Relaxed structures from a DFT study of SiGe (F-43m) with Sb on 0.926% of the Si sites (2.2×10²⁰ cm⁻³); ordered alloy, periodic array of neutral dopants, at the undoped r2SCAN lattice

They can include metastable forms, forms that only their symmetry keeps from distorting, and reference structures, such as a clean host or a free molecule. Many lattices were held, and may come from another functional.

A doped cell (108 Ge, 1 Sb and 107 Si atoms), relaxed in r2SCAN on the undoped crystal's lattice:
216
Lattice="16.6404 0 0 0 16.6404 0 0 0 16.6404" pbc="T T T"
Ge 0.002 -0.002 -0.002
Ge 8.319 8.322 -0.002
Si 12.496 1.349 1.349
Si 15.292 4.144 1.349
Si 9.669 4.176 1.349
Si 12.464 6.971 1.349
Si 1.392 1.382 1.382
Si 6.925 1.384 1.384
Si 4.16 4.16 1.383
Si 1.395 6.936 1.384
Si 6.928 6.938 1.382
Si 4.16 9.709 1.384
Si 9.702 9.712 1.382
Si 15.256 9.715 1.384
Si 1.389 12.48 1.384
Si 6.931 12.481 1.384
Si 12.48 12.48 1.383
Si 9.705 15.246 1.384
Si 15.258 15.248 1.382
Si 4.161 15.251 1.384
Ge 10.97 2.65 2.65
Ge 13.99 5.67 2.65
Ge 0.014 2.774 2.774
Ge 5.541 2.772 2.772
Ge 2.779 5.548 2.772
Ge 8.306 5.547 2.774
Ge 0.022 8.343 2.765
Ge 5.544 8.324 2.772
Ge 11.094 8.334 2.774
Ge 2.779 11.099 2.772
Ge 8.317 11.096 2.772
Ge 13.869 11.1 2.772
Ge 0.003 13.864 2.772
Ge 5.541 13.861 2.772
Ge 11.092 13.861 2.772
Ge 2.776 16.637 2.772
Ge 8.298 16.618 2.765
Ge 13.867 16.626 2.774
Si 15.292 1.349 4.144
Si 9.669 6.971 4.144
Si 9.669 1.349 4.176
Si 4.16 1.383 4.16
Si 1.398 4.16 4.16
Si 6.922 4.16 4.16
Sb 12.48 4.16 4.16
Si 4.16 6.938 4.16
Si 15.292 6.971 4.176
Si 1.399 9.719 4.162
Si 6.921 9.719 4.158
Si 12.48 9.718 4.16
Si 4.16 12.48 4.16
Si 9.703 12.48 4.16
Si 15.258 12.48 4.16
Si 1.399 15.241 4.158
Si 6.921 15.241 4.162
Si 12.48 15.243 4.16
Ge 2.779 2.772 5.548
Ge 8.306 2.774 5.547
Ge 0.014 5.547 5.547
Ge 5.541 5.548 5.548
Ge 2.776 8.324 5.548
Ge 13.867 8.334 5.547
Ge 0.003 11.096 5.548
Ge 5.541 11.099 5.548
Ge 11.092 11.1 5.548
Ge 2.779 13.861 5.548
Ge 8.317 13.864 5.548
Ge 13.869 13.861 5.548
Ge 5.544 16.637 5.548
Ge 11.094 16.626 5.547
Ge 8.298 8.343 5.555
Ge 0.022 16.618 5.555
Ge 13.99 2.65 5.67
Ge 10.97 5.67 5.67
Si 1.395 1.384 6.936
Si 6.928 1.382 6.938
Si 4.16 4.16 6.938
Si 1.392 6.938 6.938
Si 6.925 6.936 6.936
Si 4.161 9.709 6.936
Si 9.705 9.715 6.936
Si 15.258 9.712 6.938
Si 1.389 12.481 6.936
Si 6.931 12.48 6.936
Si 12.48 12.48 6.938
Si 9.702 15.248 6.938
Si 15.256 15.246 6.936
Si 4.16 15.251 6.936
Si 12.464 1.349 6.971
Si 9.669 4.144 6.971
Si 15.292 4.176 6.971
Si 12.496 6.971 6.971
Ge 8.319 -0.002 8.322
Ge 0.022 2.765 8.343
Ge 5.544 2.772 8.324
Ge 11.094 2.774 8.334
Ge 2.776 5.548 8.324
Ge 13.867 5.547 8.334
Ge 8.298 5.555 8.343
Ge 0.002 8.322 8.322
Ge 5.546 8.324 8.324
Ge 11.085 8.343 8.343
Ge 2.773 11.094 8.323
Ge 8.316 11.094 8.324
Ge 13.868 11.096 8.324
Ge 0.004 13.866 8.324
Ge 5.547 13.867 8.323
Ge 11.092 13.864 8.324
Ge 2.774 16.637 8.324
Ge 13.875 16.618 8.343
Si 4.16 1.384 9.709
Si 9.702 1.382 9.712
Si 15.256 1.384 9.715
Si 1.399 4.162 9.719
Si 6.921 4.158 9.719
Si 12.48 4.16 9.718
Si 4.161 6.936 9.709
Si 9.705 6.936 9.715
Si 15.258 6.938 9.712
Si 1.388 9.708 9.708
Si 6.931 9.709 9.709
Si 12.483 9.719 9.719
Si 4.16 12.48 9.707
Si 9.704 12.48 9.709
Si 15.257 12.481 9.709
Si 12.478 15.241 9.719
Si 1.389 15.251 9.709
Si 6.932 15.253 9.708
Ge 2.779 2.772 11.099
Ge 8.317 2.772 11.096
Ge 13.869 2.772 11.1
Ge 0.003 5.548 11.096
Ge 5.541 5.548 11.099
Ge 11.092 5.548 11.1
Ge 2.773 8.323 11.094
Ge 8.316 8.324 11.094
Ge 13.868 8.324 11.096
Ge 0.002 11.094 11.094
Ge 5.544 11.096 11.096
Ge 11.092 11.099 11.099
Ge 2.776 13.865 11.096
Ge 8.318 13.867 11.094
Ge 13.869 13.861 11.099
Ge 0.004 16.637 11.094
Ge 5.547 16.638 11.094
Ge 11.092 16.637 11.096
Si 1.389 1.384 12.48
Si 6.931 1.384 12.481
Si 12.48 1.383 12.48
Si 4.16 4.16 12.48
Si 9.703 4.16 12.48
Si 15.258 4.16 12.48
Si 1.389 6.936 12.481
Si 6.931 6.936 12.48
Si 12.48 6.938 12.48
Si 4.16 9.707 12.48
Si 9.704 9.709 12.48
Si 15.257 9.709 12.481
Si 1.387 12.48 12.48
Si 6.933 12.48 12.48
Si 12.48 12.48 12.48
Si 4.16 15.253 12.48
Si 9.704 15.251 12.481
Si 15.257 15.251 12.48
Ge 0.003 2.772 13.864
Ge 5.541 2.772 13.861
Ge 11.092 2.772 13.861
Ge 2.779 5.548 13.861
Ge 8.317 5.548 13.864
Ge 13.869 5.548 13.861
Ge 0.004 8.324 13.866
Ge 5.547 8.323 13.867
Ge 11.092 8.324 13.864
Ge 2.776 11.096 13.865
Ge 8.318 11.094 13.867
Ge 13.869 11.099 13.861
Ge 0.002 13.867 13.867
Ge 5.544 13.865 13.865
Ge 11.092 13.861 13.861
Ge 2.773 16.638 13.867
Ge 8.316 16.637 13.866
Ge 13.868 16.637 13.864
Si 9.705 1.384 15.246
Si 15.258 1.382 15.248
Si 1.399 4.158 15.241
Si 6.921 4.162 15.241
Si 12.48 4.16 15.243
Si 9.702 6.938 15.248
Si 15.256 6.936 15.246
Si 12.478 9.719 15.241
Si 12.483 15.241 15.241
Si 4.161 1.384 15.251
Si 4.16 6.936 15.251
Si 1.389 9.709 15.251
Si 6.932 9.708 15.253
Si 4.16 12.48 15.253
Si 9.704 12.481 15.251
Si 15.257 12.48 15.251
Si 1.388 15.253 15.253
Si 6.931 15.251 15.251
Ge 2.776 2.772 16.637
Ge 8.298 2.765 16.618
Ge 13.867 2.774 16.626
Ge 5.544 5.548 16.637
Ge 11.094 5.547 16.626
Ge 0.022 5.555 16.618
Ge 2.774 8.324 16.637
Ge 13.875 8.343 16.618
Ge 0.004 11.094 16.637
Ge 5.547 11.094 16.638
Ge 11.092 11.096 16.637
Ge 2.773 13.867 16.638
Ge 8.316 13.866 16.637
Ge 13.868 13.864 16.637
Ge 5.546 16.637 16.637
Ge 11.085 16.618 16.618
